Relaxed structures: Zr3Ti3NbN7

In Zr3Ti3NbN7, one N atom in 21 (site 1 of 7) was replaced by H, C or O. All runs used one cell of 42 atoms, in which the atoms and the lattice relaxed.

Zr3Ti3NbN7 (Cm), relaxed in r2SCAN:
{"group": "Cm", "cell": {"a": 10.359, "b": 3.129, "c": 9.38, "beta": 95.51}, "sites": [["N", "2a", 0.0624, 0.5, 0.2815], ["N", "2a", 0.1428, 0, 0.579], ["N", "2a", 0.2147, 0.5, 0.8572], ["N", "2a", 0.2919, 0, 0.1394], ["N", "2a", 0.359, 0.5, 0.4222], ["N", "2a", 0.4359, 0, 0.7251], ["N", "2a", 0.4931, 0.5, 0.9956], ["Nb", "2a", 0.0004, 0.5, 0.5014], ["Ti", "2a", 0.0677, 0, 0.7825], ["Ti", "2a", 0.3617, 0, 0.9316], ["Ti", "2a", 0.4275, 0.5, 0.2129], ["Zr", "2a", 0.1408, 0.5, 0.0659], ["Zr", "2a", 0.2114, 0, 0.3566], ["Zr", "2a", 0.2906, 0.5, 0.6491]]}

Zr3Ti3NbN7 (Cm), relaxed in PBEsol:
{"group": "Cm", "cell": {"a": 10.288, "b": 3.105, "c": 9.308, "beta": 95.63}, "sites": [["N", "2a", 0.062, 0.5, 0.2825], ["N", "2a", 0.1418, 0, 0.5787], ["N", "2a", 0.2145, 0.5, 0.8573], ["N", "2a", 0.2925, 0, 0.1392], ["N", "2a", 0.3604, 0.5, 0.4225], ["N", "2a", 0.4364, 0, 0.7246], ["N", "2a", 0.4924, 0.5, 0.9954], ["Nb", "2a", 0.0006, 0.5, 0.5014], ["Ti", "2a", 0.0687, 0, 0.784], ["Ti", "2a", 0.3605, 0, 0.9309], ["Ti", "2a", 0.4273, 0.5, 0.2121], ["Zr", "2a", 0.1407, 0.5, 0.0668], ["Zr", "2a", 0.2122, 0, 0.3561], ["Zr", "2a", 0.2902, 0.5, 0.6486]]}

Zr3Ti3NbN7 (Cm), relaxed in r2SCAN+rVV10:
{"group": "Cm", "cell": {"a": 10.337, "b": 3.122, "c": 9.363, "beta": 95.51}, "sites": [["N", "2a", 0.0622, 0.5, 0.2815], ["N", "2a", 0.1428, 0, 0.5791], ["N", "2a", 0.2148, 0.5, 0.8572], ["N", "2a", 0.292, 0, 0.1394], ["N", "2a", 0.3591, 0.5, 0.4221], ["N", "2a", 0.4361, 0, 0.7252], ["N", "2a", 0.4929, 0.5, 0.9956], ["Nb", "2a", 0.0004, 0.5, 0.5015], ["Ti", "2a", 0.068, 0, 0.7828], ["Ti", "2a", 0.3614, 0, 0.9314], ["Ti", "2a", 0.4274, 0.5, 0.2127], ["Zr", "2a", 0.1408, 0.5, 0.0661], ["Zr", "2a", 0.2113, 0, 0.3566], ["Zr", "2a", 0.2908, 0.5, 0.6488]]}

Zr3Ti3NbN7 (Cm), relaxed in HSE06:
{"group": "Cm", "cell": {"a": 10.297, "b": 3.109, "c": 9.323, "beta": 95.44}, "sites": [["N", "2a", 0.0614, 0.5, 0.2806], ["N", "2a", 0.1435, 0, 0.5797], ["N", "2a", 0.2149, 0.5, 0.8571], ["N", "2a", 0.2924, 0, 0.1394], ["N", "2a", 0.3583, 0.5, 0.4216], ["N", "2a", 0.4366, 0, 0.7261], ["N", "2a", 0.4926, 0.5, 0.9955], ["Nb", "2a", 0.0005, 0.5, 0.502], ["Ti", "2a", 0.068, 0, 0.7812], ["Ti", "2a", 0.3621, 0, 0.931], ["Ti", "2a", 0.4276, 0.5, 0.2145], ["Zr", "2a", 0.1406, 0.5, 0.066], ["Zr", "2a", 0.2097, 0, 0.357], ["Zr", "2a", 0.2918, 0.5, 0.6483]]}

H substituting for N (site 1 of 7) in Zr3Ti3NbN7 (Cm), 1 in 21, relaxed in r2SCAN:
42
Lattice="5.1745 -4.695 -0.0024 -5.1745 -4.695 0.0024 0.9453 0 -9.3399" pbc="T T T"
N 1.018 -6.262 -9.298
N 1.018 -3.128 -9.298
Ti 2.412 -7.715 -8.651
Ti 2.317 -4.695 -8.713
Ti 2.412 -1.675 -8.651
N 3.757 -6.25 -8.002
N -1.43 -4.695 -8.009
N 3.757 -3.141 -8.002
Ti 0.018 -6.243 -7.316
Ti 5.127 -4.695 -7.26
Ti 0.018 -3.147 -7.316
N 1.328 -7.836 -6.799
N 1.355 -4.695 -6.769
N 1.328 -1.555 -6.799
Zr 2.762 -6.276 -6.05
Zr -2.407 -4.695 -6.071
Zr 2.762 -3.114 -6.05
N -0.93 -6.263 -5.394
N 4.212 -4.695 -5.396
N -0.93 -3.127 -5.394
Nb 0.483 -7.85 -4.695
Nb 0.458 -4.695 -4.679
Nb 0.483 -1.54 -4.695
N 1.85 -6.255 -3.948
N -3.289 -4.695 -3.949
N 1.85 -3.136 -3.948
Zr -1.854 -6.276 -3.318
Zr 3.326 -4.695 -3.314
Zr -1.854 -3.114 -3.318
N -0.361 -7.817 -2.639
N -0.394 -4.695 -2.623
N -0.361 -1.573 -2.639
Ti -4.203 -4.695 -2.067
Ti 0.973 -6.25 -1.977
Ti 0.973 -3.14 -1.977
N -2.891 -6.255 -1.291
N 2.277 -4.695 -1.313
N -2.891 -3.135 -1.291
Zr -1.411 -7.807 -0.639
Zr -1.392 -4.695 -0.61
Zr -1.411 -1.583 -0.639
H -5.117 -4.695 -0.001

H substituting for N (site 1 of 7) in Zr3Ti3NbN7 (Cm), 1 in 21, relaxed in PBEsol:
42
Lattice="5.139 -4.6607 -0.006 -5.139 -4.6607 0.006 0.9453 0 -9.269" pbc="T T T"
H -4.136 -4.661 -9.253
N 1.025 -6.217 -9.226
N 1.025 -3.105 -9.226
Ti 2.408 -7.668 -8.581
Ti 2.319 -4.661 -8.642
Ti 2.408 -1.653 -8.581
N 3.741 -6.201 -7.946
N -1.413 -4.661 -7.947
N 3.741 -3.12 -7.946
Ti 0.013 -6.2 -7.277
Ti 0.013 -3.122 -7.277
Ti 5.096 -4.661 -7.213
N 1.319 -7.776 -6.739
N 1.342 -4.661 -6.716
N 1.319 -1.545 -6.739
Zr 2.753 -6.228 -6.004
Zr -2.38 -4.661 -6.02
Zr 2.753 -3.093 -6.004
N -0.91 -6.216 -5.351
N 4.2 -4.661 -5.355
N -0.91 -3.105 -5.351
Nb 0.477 -7.785 -4.654
Nb 0.477 -1.537 -4.654
Nb 0.459 -4.661 -4.643
N 1.829 -6.209 -3.921
N -3.278 -4.661 -3.926
N 1.829 -3.112 -3.921
Zr -1.842 -6.229 -3.29
Zr 3.298 -4.661 -3.289
Zr -1.842 -3.093 -3.29
N -0.354 -7.764 -2.62
N -0.381 -4.661 -2.611
N -0.354 -1.557 -2.62
Ti -4.163 -4.661 -2.052
Ti 0.964 -6.206 -1.957
Ti 0.964 -3.115 -1.957
N -2.878 -6.208 -1.277
N 2.263 -4.661 -1.302
N -2.878 -3.113 -1.277
Zr -1.403 -7.743 -0.641
Zr -1.382 -4.661 -0.612
Zr -1.403 -1.579 -0.641

H substituting for N (site 1 of 7) in Zr3Ti3NbN7 (Cm), 1 in 21, relaxed in r2SCAN+rVV10:
42
Lattice="5.1637 -4.6852 -0.0023 -5.1637 -4.6852 0.0023 0.9432 0 -9.3231" pbc="T T T"
N 1.017 -6.248 -9.281
H -4.156 -4.685 -9.319
N 1.017 -3.122 -9.281
Ti 2.317 -4.685 -8.696
Ti 2.406 -7.706 -8.635
Ti 2.406 -1.665 -8.635
N 3.749 -6.237 -7.988
N -1.428 -4.685 -7.995
N 3.749 -3.134 -7.988
Ti 0.013 -6.23 -7.308
Ti 5.116 -4.685 -7.251
Ti 0.013 -3.14 -7.308
N 1.324 -7.819 -6.788
N 1.349 -4.685 -6.758
N 1.324 -1.552 -6.788
Zr -2.402 -4.685 -6.058
Zr 2.755 -6.262 -6.038
Zr 2.755 -3.108 -6.038
N -0.927 -6.25 -5.386
N 4.203 -4.685 -5.387
N -0.927 -3.12 -5.386
Nb 0.481 -7.833 -4.687
Nb 0.457 -4.685 -4.669
Nb 0.481 -1.538 -4.687
N 1.845 -6.242 -3.939
N -3.284 -4.685 -3.941
N 1.845 -3.129 -3.939
Zr -1.85 -6.262 -3.313
Zr 3.319 -4.685 -3.307
Zr -1.85 -3.108 -3.313
N -0.359 -7.8 -2.634
N -0.391 -4.685 -2.618
N -0.359 -1.57 -2.634
Ti -4.194 -4.685 -2.059
Ti 0.971 -6.237 -1.972
Ti 0.971 -3.133 -1.972
N -2.885 -6.242 -1.289
N 2.271 -4.685 -1.31
N -2.885 -3.128 -1.289
Zr -1.405 -7.793 -0.638
Zr -1.389 -4.685 -0.611
Zr -1.405 -1.577 -0.638

H substituting for N (site 1 of 7) in Zr3Ti3NbN7 (Cm), 1 in 21, relaxed in HSE06:
42
Lattice="5.1443 -4.6687 -0.0028 -5.1443 -4.6687 0.0028 0.9405 0 -9.2874" pbc="T T T"
N 1.017 -6.231 -9.244
N 1.017 -3.106 -9.244
Ti 2.298 -4.669 -8.661
Ti 2.405 -7.662 -8.598
Ti 2.405 -1.675 -8.598
N 3.734 -6.213 -7.955
N -1.428 -4.669 -7.961
N 3.734 -3.124 -7.955
Ti 0.014 -6.197 -7.258
Ti 0.014 -3.141 -7.258
Ti 5.084 -4.669 -7.209
N 1.313 -7.794 -6.772
N 1.313 -1.544 -6.772
N 1.349 -4.669 -6.74
Zr 2.734 -6.241 -6.012
Zr -2.405 -4.669 -6.026
Zr 2.734 -3.096 -6.012
N -0.93 -6.233 -5.366
N 4.177 -4.669 -5.371
N -0.93 -3.105 -5.366
Nb 0.482 -7.816 -4.67
Nb 0.453 -4.669 -4.661
Nb 0.482 -1.521 -4.67
N 1.843 -6.222 -3.923
N -3.256 -4.669 -3.921
N 1.843 -3.115 -3.923
Zr -1.829 -6.24 -3.302
Zr 3.318 -4.669 -3.304
Zr -1.829 -3.098 -3.302
N -0.349 -7.775 -2.615
N -0.387 -4.669 -2.602
N -0.349 -1.562 -2.615
Ti -4.169 -4.669 -2.073
Ti 0.975 -6.205 -1.978
Ti 0.975 -3.132 -1.978
N -2.878 -6.217 -1.286
N 2.263 -4.669 -1.308
N -2.878 -3.121 -1.286
Zr -1.407 -7.76 -0.638
Zr -1.375 -4.669 -0.605
Zr -1.407 -1.577 -0.638
H -5.092 -4.669 -0.004

C substituting for N (site 1 of 7) in Zr3Ti3NbN7 (Cm), 1 in 21, relaxed in r2SCAN:
42
Lattice="5.1844 -4.6995 0.0154 -5.1844 -4.6995 -0.0154 0.9149 0 -9.3445" pbc="T T T"
N 0.982 -6.255 -9.303
C -4.203 -4.699 -9.319
N 0.982 -3.144 -9.303
Ti 2.273 -7.847 -8.697
Ti 2.287 -4.699 -8.705
Ti 2.273 -1.552 -8.697
N 3.744 -6.264 -7.996
N -1.429 -4.699 -8.017
N 3.744 -3.135 -7.996
Ti 0.025 -6.271 -7.305
Ti 5.224 -4.699 -7.347
Ti 0.025 -3.128 -7.305
N 1.34 -7.829 -6.762
N 1.333 -4.699 -6.773
N 1.34 -1.57 -6.762
Zr 2.777 -6.257 -6.056
Zr -2.413 -4.699 -6.083
Zr 2.777 -3.142 -6.056
N -0.952 -6.265 -5.415
N 4.249 -4.699 -5.388
N -0.952 -3.134 -5.415
Nb 0.46 -7.817 -4.687
Nb 0.455 -4.699 -4.683
Nb 0.46 -1.582 -4.687
N -3.347 -4.699 -3.963
N 1.854 -6.266 -3.942
N 1.854 -3.133 -3.942
Zr -1.873 -6.256 -3.346
Zr 3.308 -4.699 -3.309
Zr -1.873 -3.143 -3.346
N -0.402 -7.829 -2.646
N -0.394 -4.699 -2.629
N -0.402 -1.57 -2.646
Ti 0.938 -6.272 -1.996
Ti -4.259 -4.699 -1.952
Ti 0.938 -3.126 -1.996
N -2.904 -6.263 -1.321
N 2.272 -4.699 -1.293
N -2.904 -3.136 -1.321
Zr -1.4 -7.832 -0.619
Zr -1.409 -4.699 -0.62
Zr -1.4 -1.567 -0.619

C substituting for N (site 1 of 7) in Zr3Ti3NbN7 (Cm), 1 in 21, relaxed in PBEsol:
42
Lattice="5.1493 -4.6646 0.0098 -5.1493 -4.6646 -0.0098 0.9186 0 -9.2721" pbc="T T T"
N 0.993 -6.212 -9.229
C -4.159 -4.665 -9.24
N 0.993 -3.117 -9.229
Ti 2.284 -7.785 -8.626
Ti 2.293 -4.665 -8.629
Ti 2.284 -1.544 -8.626
N -1.41 -4.665 -7.954
N 3.73 -6.217 -7.938
N 3.73 -3.112 -7.938
Ti 0.022 -6.223 -7.266
Ti 5.186 -4.665 -7.294
Ti 0.022 -3.107 -7.266
N 1.331 -7.77 -6.708
N 1.325 -4.665 -6.716
N 1.331 -1.559 -6.708
Zr 2.766 -6.213 -6.006
Zr -2.385 -4.665 -6.025
Zr 2.766 -3.116 -6.006
N -0.928 -6.219 -5.368
N 4.232 -4.665 -5.351
N -0.928 -3.11 -5.368
Nb 0.458 -7.765 -4.65
Nb 0.456 -4.665 -4.648
Nb 0.458 -1.564 -4.65
N 1.83 -6.22 -3.915
N -3.33 -4.665 -3.931
N 1.83 -3.11 -3.915
Zr -1.864 -6.213 -3.313
Zr 3.285 -4.665 -3.288
Zr -1.864 -3.116 -3.313
N -0.389 -7.772 -2.63
N -0.383 -4.665 -2.62
N -0.389 -1.557 -2.63
Ti 0.936 -6.224 -1.971
Ti 0.936 -3.106 -1.971
Ti -4.223 -4.665 -1.937
N -2.89 -6.216 -1.304
N 2.256 -4.665 -1.284
N -2.89 -3.113 -1.304
Zr -1.391 -7.772 -0.622
Zr -1.395 -4.665 -0.624
Zr -1.391 -1.557 -0.622

C substituting for N (site 1 of 7) in Zr3Ti3NbN7 (Cm), 1 in 21, relaxed in r2SCAN+rVV10:
42
Lattice="5.1742 -4.6901 0.0149 -5.1742 -4.6901 -0.0149 0.9139 0 -9.3274" pbc="T T T"
N 0.983 -6.243 -9.285
C -4.192 -4.69 -9.301
N 0.983 -3.137 -9.285
Ti 2.274 -7.831 -8.68
Ti 2.287 -4.69 -8.685
Ti 2.274 -1.549 -8.68
N 3.736 -6.252 -7.981
N -1.426 -4.69 -8.002
N 3.736 -3.128 -7.981
Ti 0.021 -6.259 -7.296
Ti 5.211 -4.69 -7.333
Ti 0.021 -3.121 -7.296
N 1.336 -7.812 -6.751
N 1.328 -4.69 -6.762
N 1.336 -1.568 -6.751
Zr -2.409 -4.69 -6.069
Zr 2.769 -6.245 -6.043
Zr 2.769 -3.135 -6.043
N -0.949 -6.253 -5.406
N 4.241 -4.69 -5.381
N -0.949 -3.127 -5.406
Nb 0.459 -7.804 -4.678
Nb 0.454 -4.69 -4.676
Nb 0.459 -1.577 -4.678
N -3.341 -4.69 -3.954
N 1.849 -6.253 -3.933
N 1.849 -3.127 -3.933
Zr -1.868 -6.244 -3.339
Zr 3.303 -4.69 -3.304
Zr -1.868 -3.136 -3.339
N -0.398 -7.813 -2.64
N -0.391 -4.69 -2.625
N -0.398 -1.567 -2.64
Ti 0.938 -6.26 -1.991
Ti -4.249 -4.69 -1.95
Ti 0.938 -3.12 -1.991
N -2.899 -6.251 -1.318
N 2.268 -4.69 -1.291
N -2.899 -3.13 -1.318
Zr -1.397 -7.816 -0.62
Zr -1.405 -4.69 -0.622
Zr -1.397 -1.564 -0.62

C substituting for N (site 1 of 7) in Zr3Ti3NbN7 (Cm), 1 in 21, relaxed in HSE06:
42
Lattice="5.1538 -4.6714 0.0192 -5.1538 -4.6714 -0.0192 0.9025 0 -9.2902" pbc="T T T"
C -4.183 -4.671 -9.269
N 0.976 -6.214 -9.246
N 0.976 -3.128 -9.246
Ti 2.267 -4.671 -8.657
Ti 2.248 -7.805 -8.636
Ti 2.248 -1.538 -8.636
N -1.431 -4.671 -7.972
N 3.712 -6.225 -7.946
N 3.712 -3.118 -7.946
Ti 5.19 -4.671 -7.302
Ti 0.016 -6.239 -7.247
Ti 0.016 -3.104 -7.247
N 1.323 -7.779 -6.733
N 1.313 -4.671 -6.742
N 1.323 -1.564 -6.733
Zr 2.748 -6.218 -6.012
Zr -2.419 -4.671 -6.043
Zr 2.748 -3.125 -6.012
N -0.96 -6.226 -5.393
N 4.217 -4.671 -5.356
N -0.96 -3.117 -5.393
Nb 0.457 -7.767 -4.669
Nb 0.441 -4.671 -4.654
Nb 0.457 -1.576 -4.669
N 1.849 -6.23 -3.915
N -3.327 -4.671 -3.933
N 1.849 -3.113 -3.915
Zr -1.847 -6.215 -3.336
Zr 3.292 -4.671 -3.283
Zr -1.847 -3.128 -3.336
N -0.394 -7.784 -2.628
N -0.384 -4.671 -2.599
N -0.394 -1.558 -2.628
Ti 0.931 -6.236 -2.001
Ti 0.931 -3.107 -2.001
Ti -4.232 -4.671 -1.942
N -2.892 -6.227 -1.317
N 2.253 -4.671 -1.28
N -2.892 -3.115 -1.317
Zr -1.389 -7.784 -0.618
Zr -1.403 -4.671 -0.621
Zr -1.389 -1.559 -0.618

O substituting for N (site 1 of 7) in Zr3Ti3NbN7 (Cm), 1 in 21, relaxed in r2SCAN:
42
Lattice="5.178 -4.6936 0.0011 -5.178 -4.6936 -0.0011 0.9397 0 -9.3453" pbc="T T T"
N 1.007 -6.27 -9.305
O -4.17 -4.694 -9.32
N 1.007 -3.117 -9.305
Ti 2.401 -7.709 -8.669
Ti 2.312 -4.694 -8.703
Ti 2.401 -1.679 -8.669
N 3.76 -6.244 -8.007
N -1.444 -4.694 -8.014
N 3.76 -3.144 -8.007
Ti 0.022 -6.251 -7.312
Ti 5.1 -4.694 -7.251
Ti 0.022 -3.137 -7.312
N 1.314 -7.84 -6.799
N 1.345 -4.694 -6.775
N 1.314 -1.548 -6.799
Zr 2.759 -6.273 -6.056
Zr -2.427 -4.694 -6.067
Zr 2.759 -3.115 -6.056
N -0.934 -6.259 -5.413
N 4.226 -4.694 -5.4
N -0.934 -3.128 -5.413
Nb 0.476 -7.835 -4.673
Nb 0.455 -4.694 -4.693
Nb 0.476 -1.553 -4.673
N -3.287 -4.694 -3.952
N 1.852 -6.252 -3.944
N 1.852 -3.135 -3.944
Zr -1.835 -6.272 -3.334
Zr 3.332 -4.694 -3.34
Zr -1.835 -3.116 -3.334
N -0.371 -7.833 -2.614
N -0.384 -4.694 -2.63
N -0.371 -1.555 -2.614
Ti -4.185 -4.694 -2.104
Ti 0.966 -6.254 -1.985
Ti 0.966 -3.133 -1.985
N -2.895 -6.246 -1.305
N 2.299 -4.694 -1.306
N -2.895 -3.141 -1.305
Zr -1.429 -7.794 -0.636
Zr -1.393 -4.694 -0.611
Zr -1.429 -1.593 -0.636

O substituting for N (site 1 of 7) in Zr3Ti3NbN7 (Cm), 1 in 21, relaxed in PBEsol:
42
Lattice="5.1435 -4.6587 -0.0041 -5.1435 -4.6587 0.0041 0.9428 0 -9.2722" pbc="T T T"
N 1.018 -6.22 -9.231
O -4.119 -4.659 -9.234
N 1.018 -3.098 -9.231
Ti 2.399 -7.661 -8.599
Ti 2.321 -4.659 -8.632
Ti 2.399 -1.656 -8.599
N 3.745 -6.198 -7.948
N -1.421 -4.659 -7.95
N 3.745 -3.119 -7.948
Ti 0.019 -6.206 -7.272
Ti 0.019 -3.112 -7.272
Ti 5.07 -4.659 -7.21
N 1.31 -7.78 -6.739
N 1.335 -4.659 -6.718
N 1.31 -1.537 -6.739
Zr 2.752 -6.224 -6.007
Zr -2.394 -4.659 -6.013
Zr 2.752 -3.094 -6.007
N -0.913 -6.213 -5.365
N 4.214 -4.659 -5.356
N -0.913 -3.105 -5.365
Nb 0.456 -4.659 -4.652
Nb 0.474 -7.771 -4.639
Nb 0.474 -1.546 -4.639
N 1.831 -6.205 -3.918
N -3.28 -4.659 -3.927
N 1.831 -3.113 -3.918
Zr -1.833 -6.224 -3.3
Zr 3.305 -4.659 -3.309
Zr -1.833 -3.094 -3.3
N -0.361 -7.771 -2.605
N -0.373 -4.659 -2.617
N -0.361 -1.547 -2.605
Ti -4.157 -4.659 -2.074
Ti 0.96 -6.21 -1.963
Ti 0.96 -3.108 -1.963
N -2.88 -6.201 -1.287
N 2.275 -4.659 -1.298
N -2.88 -3.117 -1.287
Zr -1.411 -7.741 -0.635
Zr -1.382 -4.659 -0.613
Zr -1.411 -1.576 -0.635

O substituting for N (site 1 of 7) in Zr3Ti3NbN7 (Cm), 1 in 21, relaxed in r2SCAN+rVV10:
42
Lattice="5.167 -4.6839 0.001 -5.167 -4.6839 -0.001 0.9379 0 -9.3287" pbc="T T T"
N 1.007 -6.257 -9.288
O -4.156 -4.684 -9.301
N 1.007 -3.111 -9.288
Ti 2.398 -7.698 -8.653
Ti 2.311 -4.684 -8.686
Ti 2.398 -1.67 -8.653
N 3.753 -6.23 -7.992
N -1.441 -4.684 -8
N 3.753 -3.137 -7.992
Ti 0.018 -6.238 -7.304
Ti 0.018 -3.13 -7.304
Ti 5.087 -4.684 -7.242
N 1.309 -7.823 -6.788
N 1.339 -4.684 -6.764
N 1.309 -1.544 -6.788
Zr -2.422 -4.684 -6.054
Zr 2.752 -6.259 -6.044
Zr 2.752 -3.108 -6.044
N -0.932 -6.246 -5.405
N 4.216 -4.684 -5.391
N -0.932 -3.122 -5.405
Nb 0.474 -7.818 -4.666
Nb 0.454 -4.684 -4.684
Nb 0.474 -1.549 -4.666
N 1.847 -6.239 -3.936
N -3.282 -4.684 -3.944
N 1.847 -3.128 -3.936
Zr -1.831 -6.259 -3.327
Zr 3.325 -4.684 -3.334
Zr -1.831 -3.109 -3.327
N -0.367 -7.816 -2.609
N -0.381 -4.684 -2.625
N -0.367 -1.552 -2.609
Ti -4.176 -4.684 -2.098
Ti 0.964 -6.241 -1.979
Ti 0.964 -3.126 -1.979
N -2.889 -6.233 -1.302
N 2.293 -4.684 -1.304
N -2.889 -3.135 -1.302
Zr -1.424 -7.779 -0.635
Zr -1.389 -4.684 -0.612
Zr -1.424 -1.589 -0.635

O substituting for N (site 1 of 7) in Zr3Ti3NbN7 (Cm), 1 in 21, relaxed in HSE06:
42
Lattice="5.1474 -4.6681 0.0033 -5.1474 -4.6681 -0.0033 0.93 0 -9.2944" pbc="T T T"
N 1.001 -6.243 -9.252
O -4.149 -4.668 -9.28
N 1.001 -3.093 -9.252
Ti 2.392 -7.65 -8.618
Ti 2.289 -4.668 -8.648
Ti 2.392 -1.686 -8.618
N 3.737 -6.208 -7.957
N -1.447 -4.668 -7.97
N 3.737 -3.128 -7.957
Ti 0.017 -6.213 -7.247
Ti 5.04 -4.668 -7.214
Ti 0.017 -3.123 -7.247
N 1.29 -7.8 -6.772
N 1.29 -1.536 -6.772
N 1.332 -4.668 -6.749
Zr 2.728 -6.239 -6.018
Zr -2.44 -4.668 -6.026
Zr 2.728 -3.097 -6.018
N -0.94 -6.226 -5.39
N 4.194 -4.668 -5.378
N -0.94 -3.11 -5.39
Nb 0.447 -4.668 -4.68
Nb 0.474 -7.799 -4.643
Nb 0.474 -1.537 -4.643
N 1.848 -6.218 -3.918
N -3.253 -4.668 -3.921
N 1.848 -3.118 -3.918
Zr -1.804 -6.238 -3.323
Zr 3.328 -4.668 -3.325
Zr -1.804 -3.099 -3.323
N -0.364 -7.791 -2.587
N -0.376 -4.668 -2.61
N -0.364 -1.545 -2.587
Ti -4.159 -4.668 -2.113
Ti 0.96 -6.219 -1.994
Ti 0.96 -3.117 -1.994
N -2.88 -6.208 -1.304
N 2.282 -4.668 -1.298
N -2.88 -3.128 -1.304
Zr -1.426 -7.749 -0.633
Zr -1.375 -4.668 -0.605
Zr -1.426 -1.588 -0.633
